Relaxed structures: GePbSi2C3Sn

In GePbSi2C3Sn, every Pb atom was replaced by Nb or Ta. Each began in the structure of GePbSi2C3Sn, and the atoms and the lattice relaxed within its symmetry.

GePbSi2C3Sn (Cm), relaxed in HSE12s:
{"group": "Cm", "cell": {"a": 6.902, "b": 7.174, "c": 6.083, "beta": 124.14}, "sites": [["C", "2a", 0.0379, 0.5, 0.0565], ["C", "4b", 0.4784, 0.2428, 0.4584], ["Ge", "2a", 0.0135, 0, 0.0426], ["Pb", "2a", 0.1371, 0, 0.727], ["Si", "4b", 0.1346, 0.2824, 0.267], ["Sn", "2a", 0.0854, 0.5, 0.723]]}

GeNbSi2C3Sn (Cm), relaxed in PBEsol:
{"group": "Cm", "cell": {"a": 6.162, "b": 6.986, "c": 5.937, "beta": 108.9}, "sites": [["C", "2a", 0.3453, 0, 0.9114], ["C", "4b", 0.042, 0.276, 0.5364], ["Ge", "2a", 0.0184, 0, 0.9431], ["Nb", "2a", 0.4479, 0, 0.2923], ["Si", "4b", 0.3447, 0.2185, 0.7235], ["Sn", "2a", 0.4149, 0.5, 0.3334]]}

GeNbSi2C3Sn (Cm), relaxed in r2SCAN+SOC:
{"group": "Cm", "cell": {"a": 6.194, "b": 6.981, "c": 5.975, "beta": 109.05}, "sites": [["C", "2a", 0.345, 0, 0.9091], ["C", "4b", 0.0399, 0.2745, 0.5377], ["Ge", "2a", 0.0192, 0, 0.9456], ["Nb", "2a", 0.4525, 0, 0.2906], ["Si", "4b", 0.3435, 0.2208, 0.7238], ["Sn", "2a", 0.4165, 0.5, 0.3317]]}

GeNbSi2C3Sn (Cm), relaxed in HSE06:
{"group": "Cm", "cell": {"a": 6.184, "b": 6.956, "c": 5.947, "beta": 108.82}, "sites": [["C", "2a", 0.3442, 0, 0.9106], ["C", "4b", 0.0403, 0.2747, 0.5363], ["Ge", "2a", 0.019, 0, 0.9451], ["Nb", "2a", 0.4533, 0, 0.2905], ["Si", "4b", 0.3431, 0.2206, 0.7237], ["Sn", "2a", 0.4168, 0.5, 0.3337]]}

GeTaSi2C3Sn (Cm), relaxed in PBEsol:
{"group": "Cm", "cell": {"a": 6.153, "b": 7.036, "c": 5.92, "beta": 109.28}, "sites": [["C", "2a", 0.3447, 0, 0.9113], ["C", "4b", 0.0397, 0.278, 0.5359], ["Ge", "2a", 0.0169, 0, 0.9413], ["Si", "4b", 0.3436, 0.2184, 0.7239], ["Sn", "2a", 0.4203, 0.5, 0.3351], ["Ta", "2a", 0.4514, 0, 0.2927]]}

GeTaSi2C3Sn (Cm), relaxed in r2SCAN+SOC:
{"group": "Cm", "cell": {"a": 6.186, "b": 7.026, "c": 5.951, "beta": 109.5}, "sites": [["C", "2a", 0.3447, 0, 0.9097], ["C", "4b", 0.0377, 0.2769, 0.5369], ["Ge", "2a", 0.0182, 0, 0.9439], ["Si", "4b", 0.3427, 0.2205, 0.7241], ["Sn", "2a", 0.4207, 0.5, 0.3328], ["Ta", "2a", 0.4554, 0, 0.2917]]}

GeTaSi2C3Sn (Cm), relaxed in HSE12s:
{"group": "Cm", "cell": {"a": 6.156, "b": 7.031, "c": 5.905, "beta": 109.04}, "sites": [["C", "2a", 0.3409, 0, 0.9095], ["C", "4b", 0.0387, 0.2774, 0.5365], ["Ge", "2a", 0.0156, 0, 0.94], ["Si", "4b", 0.3416, 0.2193, 0.7237], ["Sn", "2a", 0.4263, 0.5, 0.3376], ["Ta", "2a", 0.4566, 0, 0.2927]]}

GeTaSi2C3Sn (Cm), relaxed in HSE06:
{"group": "Cm", "cell": {"a": 6.164, "b": 7.047, "c": 5.917, "beta": 109.14}, "sites": [["C", "2a", 0.3419, 0, 0.91], ["C", "4b", 0.0387, 0.2777, 0.5362], ["Ge", "2a", 0.0156, 0, 0.9403], ["Si", "4b", 0.3421, 0.2192, 0.7238], ["Sn", "2a", 0.4251, 0.5, 0.337], ["Ta", "2a", 0.456, 0, 0.2927]]}

GeNbSi2C3Sn (Cm), held on the lattice of GePbSi2C3Sn, relaxed in r2SCAN:
{"group": "Cm", "cell": {"a": 6.905, "b": 7.209, "c": 6.126, "beta": 123.73}, "sites": [["C", "2a", 0.0013, 0.5, 0.0603], ["C", "4b", 0.4827, 0.2602, 0.4708], ["Ge", "2a", 0.0289, 0, 0.0223], ["Nb", "2a", 0.1522, 0, 0.7025], ["Si", "4b", 0.1355, 0.2803, 0.2752], ["Sn", "2a", 0.0812, 0.5, 0.723]]}

GeNbSi2C3Sn (Cm), held on the lattice of GePbSi2C3Sn, relaxed in PBEsol:
{"group": "Cm", "cell": {"a": 6.853, "b": 7.218, "c": 6.101, "beta": 123.55}, "sites": [["C", "2a", 0.4971, 0, 0.0565], ["C", "4b", 0.4829, 0.2601, 0.4706], ["Ge", "2a", 0.033, 0, 0.0259], ["Nb", "2a", 0.1504, 0, 0.7004], ["Si", "4b", 0.1361, 0.282, 0.2768], ["Sn", "2a", 0.0816, 0.5, 0.7225]]}

GeNbSi2C3Sn (Cm), held on the lattice of GePbSi2C3Sn, relaxed in r2SCAN+SOC:
{"group": "Cm", "cell": {"a": 6.899, "b": 7.205, "c": 6.119, "beta": 123.7}, "sites": [["C", "2a", 0.0015, 0.5, 0.0603], ["C", "4b", 0.4826, 0.26, 0.4709], ["Ge", "2a", 0.0289, 0, 0.0223], ["Nb", "2a", 0.1523, 0, 0.7021], ["Si", "4b", 0.1354, 0.2802, 0.2752], ["Sn", "2a", 0.0813, 0.5, 0.7232]]}

GeNbSi2C3Sn (Cm), held on the lattice of GePbSi2C3Sn, relaxed in HSE06:
{"group": "Cm", "cell": {"a": 6.917, "b": 7.189, "c": 6.096, "beta": 124.13}, "sites": [["C", "2a", 0.4986, 0, 0.0566], ["C", "4b", 0.4834, 0.2597, 0.4718], ["Ge", "2a", 0.0297, 0, 0.023], ["Nb", "2a", 0.1513, 0, 0.7017], ["Si", "4b", 0.1361, 0.2806, 0.276], ["Sn", "2a", 0.0814, 0.5, 0.723]]}
